Cubic LaNi4In from first principles

This crystal was modelled from LaCu4In (F-43m) by replacing Cu by Ni.

Structure relaxed by r2SCAN in a DFT program. Relaxed separately: the hybrid HSE06 and PBEsol.

Computing times, on virtual CPUs of a shared Intel Xeon server
Method | k-points | One run
r2SCAN | 9×9×9 | 5.5 min on 1 CPU
PBEsol | 9×9×9 | 70 s on 1 CPU
r2SCAN (second run) | 9×9×9 | 89 s on 1 CPU
HSE06 | 9×9×9 | 3 min on 8 CPUs
One run is the wall time to compute the 6-atom cell from scratch, at fixed geometry with those k-points, plus any analysis of its bands, orbitals and charges, which differs between methods.

The properties listed below are for a state with no moment on Ni. HSE06 tends to make a metal's bands too wide and its moments too large, so a GGA is often nearer to measurement. The density of states is a broadened average over interpolated bands, and can be 20% or more from the value at the Fermi level itself.

The crystal is cubic (F-43m). Its primitive cell in JSON:
{"lattice_angstrom": [[-2.5236, -2.5236, 3.569], [0.0, -5.0473, 0.0], [2.5236, -2.5236, 3.569]], "species": ["Ni", "Ni", "Ni", "Ni", "In", "La"], "fractional": [[0.3769, 0.8693, 0.3769], [0.3769, 0.3769, 0.8693], [0.3769, 0.3769, 0.3769], [0.8693, 0.3769, 0.3769], [0.75, 0.75, 0.75], [0.0, 0.0, 0.0]]}

Property | Method and value
Formation energy (eV/atom) | r2SCAN gives −0.261, HSE06 gives −0.258, PBEsol gives −0.309
Volume per atom (Å³) | r2SCAN gives 15.15, HSE06 gives 15.18, PBEsol gives 14.82
Bulk modulus (GPa) | HSE06 gives 125, PBEsol gives 137
Density of states at E_F (states/eV per atom) | r2SCAN gives 0.57, HSE06 gives 0.40, PBEsol gives 0.57
Shear modulus (GPa) | HSE06 gives 33, PBEsol gives 45
Debye temperature from elasticity (K) | HSE06 gives 261, PBEsol gives 302

It has no band gap in r2SCAN, and the states at the Fermi level are mainly Ni d. It has none in HSE06 either.

At 0 K, r2SCAN finds no imaginary vibration at the zone centre.